Relaxed structures: WP

Shear strain was applied to WP between [001] and [100]. The strain is the decrease of the right angle between them, in hundredths of a radian. Only the atoms relaxed in the strained cells.

WP (Pnma), +1.8% shear strain between [001] and [100], relaxed in r2SCAN (VASP):
{"group": "P2_1/m", "cell": {"a": 5.738, "b": 3.27, "c": 6.207, "beta": 91.03}, "sites": [["P", "2e", 0.1853, 0.75, 0.5682], ["P", "2e", 0.3146, 0.25, 0.0669], ["W", "2e", 0.0148, 0.75, 0.1877], ["W", "2e", 0.4869, 0.25, 0.6873]]}

WP (Pnma), +1.8% shear strain between [001] and [100], relaxed in PBEsol (VASP):
{"group": "P2_1/m", "cell": {"a": 5.691, "b": 3.229, "c": 6.225, "beta": 91.03}, "sites": [["P", "2e", 0.1817, 0.75, 0.5658], ["P", "2e", 0.3183, 0.25, 0.0641], ["W", "2e", 0.0142, 0.75, 0.1884], ["W", "2e", 0.4874, 0.25, 0.688]]}

WP (Pnma), +3.6% shear strain between [001] and [100], relaxed in r2SCAN (VASP):
{"group": "P2_1/m", "cell": {"a": 5.739, "b": 3.27, "c": 6.208, "beta": 92.06}, "sites": [["P", "2e", 0.1848, 0.75, 0.5691], ["P", "2e", 0.3149, 0.25, 0.0663], ["W", "2e", 0.0159, 0.75, 0.1877], ["W", "2e", 0.4875, 0.25, 0.6869]]}

WP (Pnma), +3.6% shear strain between [001] and [100], relaxed in PBEsol (VASP):
{"group": "P2_1/m", "cell": {"a": 5.692, "b": 3.229, "c": 6.226, "beta": 92.06}, "sites": [["P", "2e", 0.1814, 0.75, 0.5668], ["P", "2e", 0.3186, 0.25, 0.0634], ["W", "2e", 0.0152, 0.75, 0.1884], ["W", "2e", 0.488, 0.25, 0.6876]]}

WP (Pnma), +5.4% shear strain between [001] and [100], relaxed in r2SCAN (VASP):
{"group": "P2_1/m", "cell": {"a": 5.74, "b": 3.27, "c": 6.209, "beta": 93.09}, "sites": [["P", "2e", 0.1842, 0.75, 0.57], ["P", "2e", 0.3154, 0.25, 0.0657], ["W", "2e", 0.0171, 0.75, 0.1877], ["W", "2e", 0.488, 0.25, 0.6865]]}

WP (Pnma), +5.4% shear strain between [001] and [100], relaxed in PBEsol (VASP):
{"group": "P2_1/m", "cell": {"a": 5.693, "b": 3.229, "c": 6.227, "beta": 93.09}, "sites": [["P", "2e", 0.1807, 0.75, 0.5679], ["P", "2e", 0.3192, 0.25, 0.0626], ["W", "2e", 0.0164, 0.75, 0.1884], ["W", "2e", 0.4884, 0.25, 0.6873]]}
